Computed properties of AsBi4P (Cm)

AsBi4P was modelled from AsP5 (Cm) by replacing 80% of the P by Bi in an ordered pattern.

How was it computed?
The DFT code relaxed the cell in r2SCAN+D3(BJ), with the DFT code's soft PAW datasets, plane waves to 500 eV, Gaussian smearing of 0.1 eV. A copy was also relaxed with the hybrid HSE06+D3(BJ) and rVV10.

Computing times, on virtual CPUs of a shared AMD EPYC server
Method | k-points | One run
r2SCAN+D3(BJ) | 11×11×11 | 3.3 min on 2 CPUs
rVV10 | 11×11×11 | 2.8 min on 2 CPUs
HSE06+D3(BJ) | 10×10×10 | 2 min on 16 CPUs
One run is the wall time to compute the 6-atom cell from scratch, at fixed geometry with those k-points, plus any analysis of its bands, orbitals and charges, which differs between methods.

The cell's proportions changed by 24% as it relaxed. Spin-orbit coupling is left out of the properties listed below, though the crystal holds Bi. The formation energy's elemental references include orthorhombic P. HSE06+D3(BJ): In tests on layered crystals, this functional made a layer's own lattice about 1% too small, and put the layers about 3% too close. HSE06+D3(BJ) tends to make a metal's bands too wide and its moments too large, so a GGA is often nearer to measurement. The density of states is a broadened average over interpolated bands, and can be 20% or more from the value at the Fermi level itself.

Where are the atoms?
The crystal is monoclinic (Cm). Its primitive cell in JSON:
{"lattice_angstrom": [[0.0, -4.1687, 0.0], [-5.8927, 2.0844, -0.545], [-1.5842, 2.0844, -7.7096]], "species": ["Bi", "Bi", "Bi", "Bi", "P", "As"], "fractional": [[0.9447, 0.3812, 0.5082], [0.7575, 0.6025, 0.9125], [0.588, 0.9592, 0.2167], [0.2293, 0.8204, 0.6382], [0.3875, 0.4983, 0.2766], [0.0049, 0.0384, 0.9714]]}

What does the calculation predict?
Method | Band gap (eV) | Formation energy (eV/atom) | Volume per atom (Å³) | Density of states within 0.4 eV of E_F (states/eV per atom)
r2SCAN+D3(BJ) | 0.21 | 0.086 | 30.96 | n/a
HSE06+D3(BJ) | 0.00 | 0.097 | 28.20 | 0.10
rVV10 | 0.00 | 0.098 | 32.29 | 0.19

What is known of its stability?
In r2SCAN+D3(BJ) it is unstable against its elements.